Relaxed structures: Ge3Si3N8

In Ge3Si3N8, every Si atom was replaced by Sn or Hf. Each began in the structure of Ge3Si3N8, and the atoms and the lattice relaxed within its symmetry.

Ge3Si3N8 (Pm), relaxed in PBEsol (GPAW):
{"group": "Pm", "cell": {"a": 7.844, "b": 3.006, "c": 7.872, "beta": 119.65}, "sites": [["Ge", "1a", 0.166, 0, 0.7614], ["Ge", "1a", 0.5972, 0, 0.8294], ["Ge", "1b", 0.4098, 0.5, 0.1768], ["N", "1a", 0.3297, 0, 0.6571], ["N", "1a", 0.3374, 0, 0.0264], ["N", "1a", 0.6942, 0, 0.6555], ["N", "1a", 0.9718, 0, 0.3052], ["N", "1b", 0.0153, 0.5, 0.6986], ["N", "1b", 0.2927, 0.5, 0.3329], ["N", "1b", 0.6781, 0.5, 0.3395], ["N", "1b", 0.6842, 0.5, 0.9846], ["Si", "1a", 0.2287, 0, 0.4044], ["Si", "1b", 0.7622, 0.5, 0.5887], ["Si", "1b", 0.8329, 0.5, 0.2395]]}

Ge3Hf3N8 (Pm), relaxed in PBEsol (GPAW):
{"group": "Pm", "cell": {"a": 8.293, "b": 3.265, "c": 8.334, "beta": 115.7}, "sites": [["Ge", "1a", 0.3923, 0, 0.2294], ["Ge", "1a", 0.7521, 0, 0.162], ["Ge", "1b", 0.2417, 0.5, 0.847], ["Hf", "1a", 0.8535, 0, 0.5592], ["Hf", "1b", 0.1519, 0.5, 0.4339], ["Hf", "1b", 0.6115, 0.5, 0.7647], ["N", "1a", 0.2835, 0, 0.9775], ["N", "1a", 0.6383, 0, 0.308], ["N", "1a", 0.6898, 0, 0.6817], ["N", "1a", 0.9879, 0, 0.3495], ["N", "1b", 0.0113, 0.5, 0.6581], ["N", "1b", 0.3174, 0.5, 0.3003], ["N", "1b", 0.3456, 0.5, 0.691], ["N", "1b", 0.7233, 0.5, 0.0375]]}
